Relaxed structures: Ta4MnS8

Biaxial strain was applied to Ta4MnS8 in the (0001) plane. Positive strain is tensile. Indices refer to the conventional cell of the ordered crystal (P63/mmc). The atoms and the rest of the lattice relaxed, so that the only stress is the imposed one.

Ta4MnS8 (P63/mmc), spin-polarized, relaxed in PBE (VASP):
{"group": "P6_3/mmc", "cell": {"a": 6.683, "c": 12.481}, "sites": [["Mn", "2a", 0, 0, 0], ["S", "4f", "1/3", "2/3", 0.1214], ["S", "12k", 0.1684, 0.3368, 0.6253], ["Ta", "2b", 0, 0, 0.25], ["Ta", "6h", 0.0119, 0.5059, 0.25]]}

Ta4MnS8 (P63/mmc), -1.2% biaxial strain in the (0001) plane, spin-polarized, relaxed in PBE (VASP):
{"group": "P6_3/mmc", "cell": {"a": 6.603, "c": 12.545}, "sites": [["Mn", "2a", 0, 0, 0], ["S", "4f", "1/3", "2/3", 0.1209], ["S", "12k", 0.1686, 0.3372, 0.6248], ["Ta", "2b", 0, 0, 0.25], ["Ta", "6h", 0.0114, 0.5057, 0.25]]}

Ta4MnS8 (P63/mmc), +1.2% biaxial strain in the (0001) plane, spin-polarized, relaxed in PBE (VASP):
{"group": "P6_3/mmc", "cell": {"a": 6.764, "c": 12.42}, "sites": [["Mn", "2a", 0, 0, 0], ["S", "4f", "1/3", "2/3", 0.1219], ["S", "12k", 0.1681, 0.3363, 0.6258], ["Ta", "2b", 0, 0, 0.25], ["Ta", "6h", 0.0123, 0.5061, 0.25]]}

Ta4MnS8 (P63/mmc), +2.4% biaxial strain in the (0001) plane, spin-polarized, relaxed in PBE (VASP):
{"group": "P6_3/mmc", "cell": {"a": 6.844, "c": 12.362}, "sites": [["Mn", "2a", 0, 0, 0], ["S", "4f", "1/3", "2/3", 0.1224], ["S", "12k", 0.1678, 0.3357, 0.6262], ["Ta", "2b", 0, 0, 0.25], ["Ta", "6h", 0.0126, 0.5063, 0.25]]}

Ta4MnS8 (P63/mmc), +2.4% biaxial strain in the (0001) plane, other dimensions held, spin-polarized, relaxed in PBE (VASP):
{"group": "P6_3/mmc", "cell": {"a": 6.844, "c": 12.481}, "sites": [["Mn", "2a", 0, 0, 0], ["S", "4f", "1/3", "2/3", 0.1237], ["S", "12k", 0.1677, 0.3353, 0.6272], ["Ta", "2b", 0, 0, 0.25], ["Ta", "6h", 0.0124, 0.5062, 0.25]]}
